Relaxed structures: LaScNb2O8

One point defect at a time was put into LaScNb2O8: O vacancy (site 2 of 2); Nb vacancy (site 1 of 2). The perfect cell has 24 atoms. Its lattice was held, and the atoms relaxed.

A neutral Nb vacancy (site 1 of 2) in LaScNb2O8 (I-4), 24-atom cell, spin-polarized, relaxed in PBE (VASP):
23
Lattice="-2.6228 2.6228 5.5752 2.6228 -2.6228 5.5752 5.2456 5.2456 0" pbc="T T T"
Nb 2.623 2.623 0.058
O 1.657 1.218 1.677
O 3.589 4.027 1.677
La 0.011 2.576 2.771
La 5.235 2.67 2.771
O 3.442 1.304 3.737
O 1.804 3.941 3.737
O 1.763 -1.401 3.907
O 3.483 6.647 3.907
O 1.406 1.335 4.464
O 3.839 3.911 4.464
Sc 2.623 2.623 5.64
O 3.776 0.975 6.374
O 1.469 4.271 6.374
O -1.436 1.752 6.927
O 6.681 3.494 6.927
O 1.362 1.773 7.398
O 3.883 3.473 7.398
Nb -0.053 2.488 8.333
Nb 5.298 2.757 8.333
O 1.677 1.334 10.196
O 3.569 3.912 10.196
Sc 0 0 10.961
